La4AlSiNO8 (P21/c)

This crystal was modelled from Y4AlSiNO8 (P21/c) by replacing Y by La.

The geometry is from PBEsol (our DFT code, 420 eV cutoff) under symmetry constraints. Values from the hybrid HSE06 (our DFT code) and the machine-learned potential MACE-MPA-0 follow a separate relaxation.

Computing times, on virtual CPUs of a shared AMD EPYC server
Method | k-points | One run
PBEsol (our DFT code) | 3×2×2 | 1.9 min on 2 CPUs
r2SCAN (our DFT code) | 3×2×2 | 61 s on 4 CPUs
r2SCANh (VASP) | 2×1×1 | not given
HSE06 (our DFT code) | 2×2×2 | 2.2 min on 6 CPUs
MACE-MPA-0 | n/a | 1.3 s on 1 CPU
One run is the wall time to compute the 60-atom cell from scratch, at fixed geometry with those k-points, plus any analysis of its bands, orbitals and charges, which differs between methods. Semilocal runs correct the energies, forces and stresses of HSE06 (our DFT code) for a coarse k-mesh, and a single run's time leaves them out.

The HSE06 k-mesh is coarse, which can put its gap about 0.05 eV off.

The crystal is monoclinic, P21/c (No. 14), with a = 8.033 Å, b = 10.887 Å, c = 11.263 Å, β = 110.4°. Its sites are N 4e (0.051, 0.2586, 0.3762); O 4e (0.281, 0.4571, 0.3187), 4e (0.205, 0.9481, 0.1788), 4e (0.266, 0.2103, 0.2364), 4e (0.708, 0.2185, 0.2624), 4e (0.416, 0.2303, 0.0185), 4e (0.836, 0.2120, 0.0156), 4e (0.430, 0.4976, 0.1053), 4e (0.075, 0.9823, 0.4015); Al 4e (0.263, 0.3041, 0.3666); Si 4e (0.150, 0.8055, 0.1260); La 4e (0.171, 0.3734, 0.0727), 4e (0.658, 0.3708, 0.0772), 4e (0.467, 0.0774, 0.1862), 4e (0.024, 0.5910, 0.2866).

At 0 K, PBEsol finds no imaginary vibration at the zone centre.

Band gap (eV): PBEsol gives 3.65, HSE06 gives 5.00
Formation energy (eV/atom): PBEsol gives −3.169, HSE06 gives −3.244, MACE-MPA-0 gives −3.296
Volume per atom (Å³): PBEsol gives 15.38, HSE06 gives 15.58, MACE-MPA-0 gives 15.80
Mean static permittivity: PBEsol gives 15.8
Bulk modulus (GPa): PBEsol gives 120, HSE06 gives 121, MACE-MPA-0 gives 117

In PBEsol the gap is indirect; the valence edge is mainly N p and O p.